Relaxed structures: CdSnSeTe

In CdSnSeTe, every Cd atom was replaced by Mg, Ge, Hg or Pb. Each began in the structure of CdSnSeTe, and the atoms and the lattice relaxed within its symmetry.

GeSnSeTe (P63mc), unstable to distortion according to a learned potential, relaxed in rev-vdW-DF2 (VASP):
{"group": "P6_3mc", "cell": {"a": 3.949, "c": 20.237}, "sites": [["Ge", "2b", "1/3", "2/3", 0.1509], ["Se", "2b", "1/3", "2/3", 0.5849], ["Sn", "2b", "1/3", "2/3", 0.3381], ["Te", "2b", "1/3", "2/3", 0.9261]]}

HgSnSeTe (P63mc), relaxed in rev-vdW-DF2 (VASP):
{"group": "P6_3mc", "cell": {"a": 4.303, "c": 16.798}, "sites": [["Hg", "2b", "1/3", "2/3", 0.1532], ["Se", "2b", "1/3", "2/3", 0.5996], ["Sn", "2b", "1/3", "2/3", 0.326], ["Te", "2b", "1/3", "2/3", 0.9211]]}

PbSnSeTe (P63mc), unstable to distortion according to a learned potential, relaxed in r2SCAN+rVV10 (VASP):
{"group": "P6_3mc", "cell": {"a": 4.088, "c": 20.987}, "sites": [["Pb", "2b", "1/3", "2/3", 0.1513], ["Se", "2b", "1/3", "2/3", 0.5785], ["Sn", "2b", "1/3", "2/3", 0.3448], ["Te", "2b", "1/3", "2/3", 0.9253]]}

PbSnSeTe (P63mc), unstable to distortion according to a learned potential, relaxed in rev-vdW-DF2 (VASP):
{"group": "P6_3mc", "cell": {"a": 4.123, "c": 20.628}, "sites": [["Pb", "2b", "1/3", "2/3", 0.1519], ["Se", "2b", "1/3", "2/3", 0.5772], ["Sn", "2b", "1/3", "2/3", 0.3441], ["Te", "2b", "1/3", "2/3", 0.9268]]}

MgSnSeTe (P63mc), held on the lattice of CdSnSeTe, relaxed in r2SCAN+rVV10 (VASP):
{"group": "P6_3mc", "cell": {"a": 4.258, "c": 16.895}, "sites": [["Mg", "2b", "1/3", "2/3", 0.1055], ["Se", "2b", "1/3", "2/3", 0.6447], ["Sn", "2b", "1/3", "2/3", 0.3253], ["Te", "2b", "1/3", "2/3", 0.9245]]}

MgSnSeTe (P63mc), held on the lattice of CdSnSeTe, relaxed in rev-vdW-DF2 (VASP):
{"group": "P6_3mc", "cell": {"a": 4.282, "c": 16.897}, "sites": [["Mg", "2b", "1/3", "2/3", 0.1046], ["Se", "2b", "1/3", "2/3", 0.6476], ["Sn", "2b", "1/3", "2/3", 0.3236], ["Te", "2b", "1/3", "2/3", 0.9242]]}
